Relaxed structures: Ta3TiC4

In Ta3TiC4, every C atom was replaced by B, Si or P. Each began in the structure of Ta3TiC4, and the atoms and the lattice relaxed within its symmetry.

Ta3TiC4 (Pm-3m), relaxed in rSCAN (VASP):
{"group": "Pm-3m", "cell": {"a": 4.431}, "sites": [["C", "1b", 0.5, 0.5, 0.5], ["C", "3d", 0, 0, 0.5], ["Ta", "3c", 0, 0.5, 0.5], ["Ti", "1a", 0, 0, 0]]}

Ta3TiB4 (Pm-3m), relaxed in rSCAN (VASP):
{"group": "Pm-3m", "cell": {"a": 4.568}, "sites": [["B", "1b", 0.5, 0.5, 0.5], ["B", "3d", 0, 0, 0.5], ["Ta", "3c", 0, 0.5, 0.5], ["Ti", "1a", 0, 0, 0]]}

Ta3TiSi4 (Pm-3m), unstable to distortion according to a learned potential, relaxed in rSCAN (VASP):
{"group": "Pm-3m", "cell": {"a": 5.117}, "sites": [["Si", "1b", 0.5, 0.5, 0.5], ["Si", "3d", 0, 0, 0.5], ["Ta", "3c", 0, 0.5, 0.5], ["Ti", "1a", 0, 0, 0]]}

Ta3TiP4 (Pm-3m), unstable to distortion according to a learned potential, relaxed in rSCAN (VASP):
{"group": "Pm-3m", "cell": {"a": 5.026}, "sites": [["P", "1b", 0.5, 0.5, 0.5], ["P", "3d", 0, 0, 0.5], ["Ta", "3c", 0, 0.5, 0.5], ["Ti", "1a", 0, 0, 0]]}

Ta3TiB4 (Pm-3m), held on the lattice of Ta3TiC4, relaxed in PBE (GPAW):
{"group": "Pm-3m", "cell": {"a": 4.447}, "sites": [["B", "1b", 0.5, 0.5, 0.5], ["B", "3d", 0, 0, 0.5], ["Ta", "3c", 0, 0.5, 0.5], ["Ti", "1a", 0, 0, 0]]}

Ta3TiB4 (Pm-3m), held on the lattice of Ta3TiC4, relaxed in rSCAN (VASP):
{"group": "Pm-3m", "cell": {"a": 4.431}, "sites": [["B", "1b", 0.5, 0.5, 0.5], ["B", "3d", 0, 0, 0.5], ["Ta", "3c", 0, 0.5, 0.5], ["Ti", "1a", 0, 0, 0]]}
